Relaxed structures from a DFT study of O on C's site in C (Fd-3m)

They can include metastable forms, forms that only their symmetry keeps from distorting, and reference structures, such as a clean host or a free molecule. Many lattices were held, and may come from another functional.

A supercell with the defect (63 C and 1 O atoms, charge -1, net moment 1 μB), relaxed in r2SCAN:
64
Lattice="0 0 7.1222 0 -7.1222 0 7.1222 0 0" pbc="T T T"
O 0.832 -6.676 0.446
C 4.022 -6.677 0.445
C 2.263 -4.88 0.447
C 0.447 -3.116 0.445
C 3.995 -3.116 0.445
C 2.263 -1.352 0.443
C 5.772 -1.342 0.419
C 5.772 -4.89 0.471
C 3.14 -5.778 1.344
C 1.331 -4.012 1.334
C 4.88 -3.983 1.33
C 3.125 -2.234 1.332
C 6.679 -2.208 1.32
C 1.46 -0.443 1.334
C 4.905 -0.443 1.334
C 6.507 -5.638 1.484
C 2.263 -6.675 2.242
C 5.772 -6.652 2.232
C 0.415 -4.891 2.231
C 4.011 -4.888 2.234
C 2.222 -3.115 2.223
C 5.791 -3.103 2.222
C 0.449 -1.298 2.189
C 4.012 -1.333 2.223
C 1.331 -5.789 3.11
C 4.88 -5.793 3.139
C 3.112 -4.004 3.119
C 6.684 -3.992 3.13
C 1.334 -2.214 3.105
C 4.901 -2.221 3.112
C 3.125 -0.442 3.124
C 6.679 -0.43 3.099
C 0.447 -6.677 4.006
C 3.995 -6.677 4.006
C 2.222 -4.899 4.007
C 5.791 -4.9 4.019
C 0.439 -3.116 4.006
C 4.009 -3.116 4.006
C 2.222 -1.333 4.006
C 5.791 -1.332 3.993
C 3.125 -5.79 4.889
C 6.679 -5.802 4.914
C 1.334 -4.017 4.908
C 4.901 -4.011 4.901
C 3.112 -2.228 4.894
C 6.684 -2.239 4.883
C 1.331 -0.443 4.902
C 4.88 -0.439 4.874
C 2.263 -6.679 5.771
C 5.772 -6.703 5.78
C 0.449 -4.933 5.824
C 4.012 -4.899 5.789
C 2.222 -3.116 5.79
C 5.791 -3.129 5.791
C 0.415 -1.341 5.782
C 4.011 -1.344 5.778
C 6.506 -0.593 6.529
C 1.46 -5.789 6.679
C 4.905 -5.789 6.679
C 3.125 -3.998 6.681
C 6.679 -4.024 6.693
C 1.331 -2.22 6.679
C 4.88 -2.249 6.683
C 3.14 -0.453 6.669

A supercell with the defect (215 C and 1 O atoms, charge -1, net moment 1 μB), relaxed in r2SCAN:
216
Lattice="0 0 10.6834 0 -10.6834 0 10.6834 0 0" pbc="T T T"
C 4.026 -10.237 0.447
C 7.567 -10.239 0.444
C 5.791 -8.455 0.446
C 2.276 -8.432 0.449
C 0.447 -6.682 0.449
C 4.018 -6.667 0.447
C 7.555 -6.665 0.448
C 2.224 -4.895 0.445
C 5.782 -4.897 0.444
C 9.349 -4.896 0.445
C 0.444 -3.107 0.441
C 4.013 -3.122 0.444
C 7.55 -3.134 0.439
C 2.263 -1.349 0.44
C 5.79 -1.338 0.444
C 9.326 -1.342 0.41
O 0.841 -10.183 0.501
C 9.325 -8.451 0.464
C 3.15 -9.337 1.347
C 6.676 -9.347 1.337
C 1.336 -7.57 1.336
C 4.905 -7.56 1.339
C 8.432 -7.546 1.335
C 3.116 -5.784 1.337
C 6.672 -5.778 1.336
C 10.238 -5.785 1.338
C 1.334 -4.001 1.333
C 4.897 -4.008 1.335
C 8.456 -4.005 1.332
C 3.134 -2.234 1.332
C 6.675 -2.23 1.334
C 10.236 -2.205 1.315
C 1.464 -0.433 1.339
C 4.906 -0.446 1.337
C 8.456 -0.444 1.328
C 10.066 -9.195 1.489
C 5.791 -10.237 2.229
C 9.325 -10.219 2.232
C 4.023 -8.45 2.233
C 7.557 -8.452 2.232
C 0.423 -8.444 2.24
C 2.225 -6.677 2.228
C 5.788 -6.67 2.229
C 9.344 -6.668 2.23
C 0.445 -4.892 2.225
C 4.005 -4.894 2.227
C 7.568 -4.892 2.226
C 2.228 -3.111 2.22
C 5.787 -3.116 2.225
C 9.351 -3.105 2.216
C 0.448 -1.294 2.185
C 4.018 -1.336 2.229
C 7.568 -1.332 2.22
C 2.276 -10.234 2.251
C 1.336 -9.347 3.113
C 4.905 -9.344 3.123
C 8.432 -9.348 3.138
C 3.118 -7.564 3.119
C 6.674 -7.562 3.121
C 10.241 -7.545 3.138
C 1.334 -5.782 3.119
C 4.895 -5.783 3.118
C 8.457 -5.781 3.118
C 3.115 -4.002 3.116
C 6.678 -4.004 3.115
C 10.238 -3.998 3.11
C 1.338 -2.206 3.097
C 4.9 -2.227 3.117
C 8.459 -2.221 3.11
C 3.141 -0.441 3.133
C 6.677 -0.445 3.119
C 10.24 -0.426 3.098
C 0.447 -10.234 4.002
C 4.018 -10.237 4.017
C 7.555 -10.235 4.019
C 2.225 -8.456 4.007
C 5.788 -8.454 4.013
C 9.344 -8.453 4.015
C 0.443 -6.665 4.019
C 4.006 -6.674 4.009
C 7.568 -6.674 4.009
C 2.225 -4.893 4.006
C 5.787 -4.894 4.007
C 9.348 -4.891 4.006
C 0.445 -3.105 3.995
C 4.006 -3.114 4.006
C 7.569 -3.113 4.003
C 2.23 -1.329 4.004
C 5.788 -1.335 4.007
C 9.352 -1.328 3.995
C 3.116 -9.346 4.9
C 6.672 -9.347 4.905
C 10.238 -9.346 4.899
C 1.334 -7.565 4.901
C 4.895 -7.565 4.9
C 8.457 -7.565 4.903
C 3.114 -5.785 4.899
C 6.677 -5.785 4.898
C 10.239 -5.781 4.902
C 1.335 -4.001 4.892
C 4.896 -4.005 4.897
C 8.458 -4.004 4.894
C 3.115 -2.225 4.895
C 6.678 -2.225 4.894
C 10.238 -2.22 4.889
C 1.335 -0.442 4.894
C 4.898 -0.443 4.9
C 8.457 -0.443 4.894
C 2.224 -10.238 5.788
C 5.782 -10.239 5.786
C 9.349 -10.239 5.787
C 0.445 -8.459 5.791
C 4.005 -8.457 5.79
C 7.568 -8.457 5.792
C 2.225 -6.678 5.791
C 5.787 -6.677 5.789
C 9.348 -6.677 5.793
C 0.442 -4.897 5.786
C 4.005 -4.896 5.787
C 7.568 -4.896 5.787
C 2.224 -3.115 5.785
C 5.787 -3.116 5.785
C 9.348 -3.116 5.781
C 0.445 -1.334 5.784
C 4.004 -1.336 5.786
C 7.567 -1.337 5.782
C 1.334 -9.351 6.683
C 8.456 -9.351 6.679
C 4.897 -9.349 6.676
C 3.115 -7.568 6.681
C 6.678 -7.568 6.68
C 10.238 -7.573 6.685
C 1.335 -5.791 6.682
C 4.896 -5.787 6.678
C 8.458 -5.789 6.68
C 3.113 -4.007 6.677
C 6.677 -4.007 6.676
C 10.239 -4.013 6.67
C 1.332 -2.228 6.675
C 4.894 -2.227 6.675
C 8.457 -2.227 6.672
C 3.114 -0.446 6.678
C 6.669 -0.445 6.667
C 10.237 -0.447 6.677
C 7.55 -10.244 7.55
C 0.444 -10.242 7.576
C 4.013 -10.24 7.562
C 2.228 -8.463 7.573
C 5.787 -8.458 7.567
C 9.351 -8.467 7.578
C 0.445 -6.688 7.579
C 4.006 -6.678 7.569
C 7.569 -6.68 7.57
C 2.224 -4.899 7.569
C 5.787 -4.898 7.567
C 9.348 -4.903 7.567
C 0.439 -3.13 7.553
C 4.004 -3.118 7.566
C 7.567 -3.119 7.565
C 2.22 -1.336 7.571
C 5.786 -1.339 7.561
C 9.342 -1.339 7.559
C 3.134 -9.351 8.449
C 10.242 -2.246 8.438
C 8.428 -0.441 8.432
C 10.236 -9.369 8.479
C 6.675 -9.35 8.454
C 1.338 -7.586 8.478
C 4.9 -7.566 8.457
C 8.459 -7.574 8.463
C 3.115 -5.788 8.459
C 6.678 -5.789 8.458
C 10.238 -5.794 8.463
C 1.332 -4.009 8.455
C 4.894 -4.008 8.456
C 8.457 -4.012 8.456
C 3.114 -2.227 8.457
C 6.672 -2.23 8.454
C 1.329 -0.446 8.469
C 4.902 -0.448 8.453
C 9.326 -10.274 9.342
C 2.263 -10.244 9.335
C 5.79 -10.24 9.345
C 4.018 -8.455 9.347
C 5.788 -6.677 9.348
C 0.445 -4.899 9.349
C 4.004 -4.897 9.348
C 7.567 -4.902 9.347
C 2.22 -3.112 9.348
C 5.786 -3.122 9.345
C 9.342 -3.124 9.344
C 0.406 -1.34 9.343
C 4.018 -1.341 9.343
C 7.556 -1.342 9.341
C 0.448 -8.499 9.389
C 7.568 -8.463 9.351
C 2.23 -6.679 9.354
C 9.352 -6.689 9.355
C 10.065 -0.59 10.094
C 8.456 -9.355 10.239
C 4.906 -9.346 10.238
C 3.141 -7.55 10.243
C 6.677 -7.565 10.238
C 1.335 -5.789 10.241
C 4.898 -5.783 10.24
C 8.457 -5.789 10.241
C 3.114 -4.006 10.237
C 6.669 -4.017 10.239
C 10.237 -4.007 10.237
C 8.428 -2.251 10.242
C 1.329 -2.215 10.237
C 4.902 -2.231 10.236
C 3.143 -0.452 10.231
C 6.675 -0.448 10.236
C 1.464 -9.344 10.251
C 10.24 -7.586 10.257

A supercell with the defect (63 C and 1 O atoms, charge -1, net moment 1 μB), relaxed in HSE06:
64
Lattice="0 0 7.0868 0 -7.0868 0 7.0868 0 0" pbc="T T T"
C 4.002 -6.645 0.442
C 2.257 -4.85 0.446
C 0.445 -3.096 0.443
C 3.976 -3.104 0.439
C 2.245 -1.34 0.437
C 5.742 -1.336 0.411
O 0.841 -6.58 0.507
C 5.742 -4.864 0.456
C 3.126 -5.748 1.339
C 1.325 -3.985 1.328
C 4.856 -3.964 1.327
C 3.106 -2.218 1.327
C 6.643 -2.193 1.315
C 1.446 -0.425 1.332
C 4.877 -0.444 1.325
C 6.478 -5.608 1.479
C 2.257 -6.641 2.237
C 5.742 -6.631 2.223
C 0.422 -4.858 2.229
C 3.995 -4.863 2.224
C 2.213 -3.098 2.213
C 5.763 -3.088 2.211
C 0.447 -1.291 2.179
C 3.992 -1.328 2.211
C 1.325 -5.759 3.102
C 4.856 -5.76 3.123
C 3.097 -3.982 3.105
C 6.647 -3.971 3.116
C 1.325 -2.201 3.091
C 4.875 -2.21 3.098
C 3.109 -0.44 3.112
C 6.646 -0.427 3.089
C 0.445 -6.644 3.991
C 3.976 -6.648 3.983
C 2.213 -4.874 3.989
C 5.763 -4.876 3.999
C 0.437 -3.102 3.985
C 3.989 -3.1 3.987
C 2.211 -1.326 3.988
C 5.762 -1.326 3.975
C 4.853 -0.434 4.848
C 3.106 -5.76 4.869
C 6.643 -5.772 4.894
C 1.325 -3.996 4.886
C 4.875 -3.989 4.877
C 3.094 -2.215 4.872
C 6.653 -2.226 4.861
C 1.32 -0.441 4.884
C 2.245 -6.65 5.747
C 3.99 -1.338 5.749
C 5.742 -6.676 5.751
C 0.447 -4.908 5.796
C 3.992 -4.876 5.759
C 2.211 -3.099 5.761
C 5.762 -3.112 5.761
C 0.407 -1.332 5.755
C 6.474 -0.578 6.509
C 4.877 -5.762 6.643
C 3.109 -3.975 6.647
C 1.32 -2.203 6.646
C 3.122 -0.45 6.637
C 1.446 -5.755 6.662
C 6.646 -3.998 6.66
C 4.853 -2.239 6.653

A supercell with the defect (63 C and 1 O atoms, charge -1, net moment 1 μB), relaxed in PBEsol:
64
Lattice="0 0 7.1099 0 -7.1099 0 7.1099 0 0" pbc="T T T"
C 4.015 -6.665 0.445
C 2.258 -4.871 0.45
C 0.447 -3.106 0.447
C 3.989 -3.114 0.442
C 2.257 -1.347 0.442
C 5.761 -1.338 0.42
O 0.81 -6.654 0.456
C 5.763 -4.881 0.465
C 3.132 -5.766 1.344
C 1.329 -3.999 1.335
C 4.873 -3.977 1.332
C 3.118 -2.227 1.332
C 6.666 -2.199 1.323
C 1.453 -0.436 1.342
C 4.894 -0.443 1.334
C 6.501 -5.628 1.482
C 2.258 -6.66 2.239
C 5.763 -6.645 2.23
C 0.42 -4.877 2.233
C 4.007 -4.879 2.231
C 2.22 -3.108 2.221
C 5.782 -3.098 2.22
C 0.45 -1.295 2.189
C 4.005 -1.331 2.22
C 1.329 -5.775 3.111
C 4.873 -5.778 3.133
C 3.107 -3.994 3.116
C 6.67 -3.983 3.127
C 1.33 -2.208 3.103
C 4.891 -2.216 3.109
C 3.118 -0.44 3.122
C 6.667 -0.428 3.099
C 0.447 -6.664 4.004
C 3.989 -6.669 3.996
C 2.22 -4.89 4.002
C 5.782 -4.89 4.012
C 0.441 -3.11 4
C 4.003 -3.11 4
C 2.219 -1.329 4.001
C 5.782 -1.329 3.988
C 3.118 -5.778 4.883
C 6.666 -5.787 4.911
C 1.33 -4.007 4.902
C 4.891 -4.001 4.894
C 3.105 -2.221 4.889
C 6.674 -2.231 4.879
C 1.326 -0.44 4.9
C 4.87 -0.435 4.866
C 2.257 -6.668 5.763
C 5.761 -6.69 5.772
C 0.45 -4.921 5.815
C 4.005 -4.89 5.779
C 2.219 -3.109 5.781
C 5.782 -3.122 5.781
C 0.414 -1.338 5.772
C 4.004 -1.341 5.769
C 6.488 -0.585 6.525
C 1.453 -5.768 6.674
C 4.894 -5.776 6.667
C 3.118 -3.989 6.67
C 6.667 -4.011 6.683
C 1.326 -2.211 6.67
C 4.87 -2.244 6.675
C 3.133 -0.45 6.66
